Relaxed structures: Y3Ru2Zn

Films of Y3Ru2Zn with (110) faces were cut to different thicknesses. Each has the bulk's composition, and bare surfaces. The in-plane lattice was held at the bulk's, and all atoms relaxed.

The (110) surface of Y3Ru2Zn (P4/mmm), 4.8 Å film, relaxed in r2SCAN:
12
Lattice="10.5637 0 0 0 4.8445 0 0 0 15.396" pbc="T T F"
Y 3.437 2.422 6.321
Y 7.127 2.422 6.321
Y 0 2.422 6.372
Zn 5.282 0 6.773
Ru 1.852 0 7.019
Ru 8.712 0 7.019
Ru 1.852 2.422 8.377
Ru 8.712 2.422 8.377
Zn 5.282 2.422 8.623
Y 0 0 9.024
Y 3.437 0 9.075
Y 7.127 0 9.075

The (110) surface of Y3Ru2Zn (P4/mmm), 4.8 Å film, relaxed in PBEsol:
12
Lattice="10.4452 0 0 0 4.7899 0 0 0 15.396" pbc="T T F"
Y 3.369 2.395 6.337
Y 7.076 2.395 6.337
Y 0 2.395 6.401
Zn 5.223 0 6.8
Ru 1.827 0 6.969
Ru 8.618 0 6.969
Ru 1.827 2.395 8.427
Ru 8.618 2.395 8.427
Zn 5.223 2.395 8.596
Y 0 0 8.995
Y 3.369 0 9.059
Y 7.076 0 9.059

The (110) surface of Y3Ru2Zn (P4/mmm), 7.2 Å film, relaxed in r2SCAN:
18
Lattice="10.5637 0 0 0 4.8445 0 0 0 17.792" pbc="T T F"
Y 3.337 2.422 6.426
Y 7.227 2.422 6.426
Y 0 2.422 6.484
Zn 5.282 0 6.59
Ru 1.749 0 6.674
Ru 8.815 0 6.674
Y 0 0 8.896
Y 3.354 0 8.896
Y 7.21 0 8.896
Ru 1.781 2.422 8.896
Zn 5.282 2.422 8.896
Ru 8.783 2.422 8.896
Ru 1.749 0 11.118
Ru 8.815 0 11.118
Zn 5.282 0 11.202
Y 0 2.422 11.307
Y 3.337 2.422 11.366
Y 7.227 2.422 11.366

The (110) surface of Y3Ru2Zn (P4/mmm), 7.2 Å film, relaxed in PBEsol:
18
Lattice="10.4452 0 0 0 4.7899 0 0 0 17.792" pbc="T T F"
Y 3.294 2.395 6.44
Y 7.152 2.395 6.44
Y 0 2.395 6.506
Zn 5.223 0 6.598
Ru 1.735 0 6.717
Ru 8.71 0 6.717
Y 0 0 8.896
Y 3.333 0 8.896
Y 7.112 0 8.896
Ru 1.768 2.395 8.896
Zn 5.223 2.395 8.896
Ru 8.677 2.395 8.896
Ru 1.735 0 11.075
Ru 8.71 0 11.075
Zn 5.223 0 11.194
Y 0 2.395 11.286
Y 3.294 2.395 11.352
Y 7.152 2.395 11.352

The (110) surface of Y3Ru2Zn (P4/mmm), 9.6 Å film, relaxed in r2SCAN:
24
Lattice="10.5637 0 0 0 4.8445 0 0 0 20.1879" pbc="T T F"
Y 3.348 2.422 6.383
Y 7.216 2.422 6.383
Y 0 2.422 6.533
Zn 5.282 0 6.602
Ru 1.76 0 6.706
Ru 8.803 0 6.706
Zn 5.282 2.422 8.668
Ru 1.771 2.422 8.841
Ru 8.793 2.422 8.841
Y 0 0 8.928
Y 3.366 0 8.896
Y 7.198 0 8.896
Ru 1.771 0 11.347
Ru 8.793 0 11.347
Y 0 2.422 11.26
Y 3.366 2.422 11.292
Y 7.198 2.422 11.292
Zn 5.282 0 11.52
Ru 1.76 2.422 13.482
Ru 8.803 2.422 13.482
Zn 5.282 2.422 13.586
Y 0 0 13.655
Y 3.348 0 13.805
Y 7.216 0 13.805

The (110) surface of Y3Ru2Zn (P4/mmm), 9.6 Å film, relaxed in PBEsol:
24
Lattice="10.4452 0 0 0 4.7899 0 0 0 20.1879" pbc="T T F"
Y 3.308 2.395 6.406
Y 7.137 2.395 6.406
Zn 5.223 0 6.629
Y 0 2.395 6.569
Ru 1.758 0 6.772
Ru 8.688 0 6.772
Zn 5.223 2.395 8.687
Ru 1.754 2.395 8.841
Ru 8.692 2.395 8.841
Y 0 0 8.948
Y 3.341 0 8.918
Y 7.104 0 8.918
Y 0 2.395 11.24
Ru 1.754 0 11.347
Ru 8.692 0 11.347
Y 3.341 2.395 11.27
Y 7.104 2.395 11.27
Zn 5.223 0 11.501
Ru 1.758 2.395 13.416
Ru 8.688 2.395 13.416
Y 0 0 13.619
Zn 5.223 2.395 13.559
Y 3.308 0 13.781
Y 7.137 0 13.781
